Relaxed structures: Bi2Pd

One point defect at a time was put into Bi2Pd: Bi-on-Pd antisite; Bi vacancy. The perfect cell has 27 atoms. Its lattice was held, and the atoms relaxed.

A neutral Bi-on-Pd antisite in Bi2Pd (I4/mmm), 27-atom cell, relaxed in r2SCAN+D3(BJ) (VASP):
{"group": "I4/mmm", "cell": {"a": 10.09, "c": 12.987}, "sites": [["Bi", "2a", 0, 0, 0], ["Bi", "4e", 0, 0, 0.3479], ["Bi", "16m", 0.1839, 0.1839, 0.1376], ["Bi", "16n", 0, 0.3287, 0.3624], ["Pd", "8h", 0.1508, 0.1508, 0.5], ["Pd", "8i", 0, 0.3481, 0]]}

A neutral Bi-on-Pd antisite in Bi2Pd (I4/mmm), 27-atom cell, relaxed in PBE+D3(BJ) (VASP):
{"group": "I4/mmm", "cell": {"a": 10.095, "c": 12.746}, "sites": [["Bi", "2a", 0, 0, 0], ["Bi", "4e", 0, 0, 0.3469], ["Bi", "16m", 0.1809, 0.1809, 0.1432], ["Bi", "16n", 0, 0.3307, 0.3603], ["Pd", "8h", 0.1538, 0.1538, 0.5], ["Pd", "8i", 0, 0.3423, 0]]}

A neutral Bi vacancy in Bi2Pd (I4/mmm), 27-atom cell, relaxed in r2SCAN+D3(BJ) (VASP):
{"group": "I4mm", "cell": {"a": 10.09, "c": 12.987}, "sites": [["Bi", "2a", 0, 0, 0.3797], ["Bi", "8c", 0.164, 0.164, 0.8632], ["Bi", "8c", 0.1676, 0.1676, 0.1346], ["Bi", "8d", 0, 0.3145, 0.6329], ["Bi", "8d", 0, 0.3335, 0.3653], ["Pd", "2a", 0, 0, 0.0015], ["Pd", "8c", 0.1718, 0.1718, 0.4955], ["Pd", "8d", 0, 0.3388, 0.0034]]}

A neutral Bi vacancy in Bi2Pd (I4/mmm), 27-atom cell, relaxed in PBE+D3(BJ) (VASP):
{"group": "I4mm", "cell": {"a": 10.095, "c": 12.746}, "sites": [["Bi", "2a", 0, 0, 0.3775], ["Bi", "8c", 0.1644, 0.1644, 0.8599], ["Bi", "8c", 0.1668, 0.1668, 0.1388], ["Bi", "8d", 0, 0.3151, 0.6371], ["Bi", "8d", 0, 0.3337, 0.3602], ["Pd", "2a", 0, 0, 0.0017], ["Pd", "8c", 0.1716, 0.1716, 0.496], ["Pd", "8d", 0, 0.3392, 0.0035]]}
